Relaxed structures: SiBr4

Hydrostatic pressure was applied to SiBr4. The atoms and the lattice relaxed at each pressure.

SiBr4 (I-43m), unstable to distortion according to a learned potential, relaxed in HSE06+D3 (VASP) (doubtful: two programs disagree under rev-vdW-DF2):
{"group": "I-43m", "cell": {"a": 7.573}, "sites": [["Br", "8c", 0.1669, 0.1669, 0.8331], ["Si", "2a", 0, 0, 0]]}

SiBr4 (I-43m), at 0.5 GPa, relaxed in HSE06+D3 (VASP) (doubtful: two programs disagree under rev-vdW-DF2):
{"group": "I-43m", "cell": {"a": 7.279}, "sites": [["Br", "8c", 0.1733, 0.1733, 0.8267], ["Si", "2a", 0, 0, 0]]}

SiBr4 (I-43m), at 0.5 GPa, relaxed in rev-vdW-DF2 (Quantum ESPRESSO) (doubtful: two programs disagree under rev-vdW-DF2):
{"group": "I-43m", "cell": {"a": 7.129}, "sites": [["Br", "8c", 0.1791, 0.1791, 0.8209], ["Si", "2a", 0, 0, 0]]}

SiBr4 (I-43m), at 0.5 GPa, relaxed in r2SCAN+D3(BJ) (VASP) (doubtful: two programs disagree under rev-vdW-DF2):
{"group": "I-43m", "cell": {"a": 7.119}, "sites": [["Br", "8c", 0.1776, 0.1776, 0.8224], ["Si", "2a", 0, 0, 0]]}

SiBr4 (I-43m), at 1 GPa, relaxed in HSE06+D3 (VASP) (doubtful: two programs disagree under rev-vdW-DF2):
{"group": "I-43m", "cell": {"a": 7.115}, "sites": [["Br", "8c", 0.1771, 0.1771, 0.8229], ["Si", "2a", 0, 0, 0]]}

SiBr4 (I-43m), at 1 GPa, relaxed in rev-vdW-DF2 (Quantum ESPRESSO) (doubtful: two programs disagree under rev-vdW-DF2):
{"group": "I-43m", "cell": {"a": 7.013}, "sites": [["Br", "8c", 0.1818, 0.1818, 0.8182], ["Si", "2a", 0, 0, 0]]}

SiBr4 (I-43m), at 1 GPa, relaxed in r2SCAN+D3(BJ) (VASP) (doubtful: two programs disagree under rev-vdW-DF2):
{"group": "I-43m", "cell": {"a": 7.007}, "sites": [["Br", "8c", 0.1802, 0.1802, 0.8198], ["Si", "2a", 0, 0, 0]]}

SiBr4 (I-43m), at 2 GPa, relaxed in HSE06+D3 (VASP):
{"group": "I-43m", "cell": {"a": 6.916}, "sites": [["Br", "8c", 0.1817, 0.1817, 0.8183], ["Si", "2a", 0, 0, 0]]}

SiBr4 (I-43m), at 2 GPa, relaxed in rev-vdW-DF2 (Quantum ESPRESSO):
{"group": "I-43m", "cell": {"a": 6.856}, "sites": [["Br", "8c", 0.1855, 0.1855, 0.8145], ["Si", "2a", 0, 0, 0]]}

SiBr4 (I-43m), at 2 GPa, relaxed in r2SCAN+D3(BJ) (VASP):
{"group": "I-43m", "cell": {"a": 6.854}, "sites": [["Br", "8c", 0.1837, 0.1837, 0.8163], ["Si", "2a", 0, 0, 0]]}
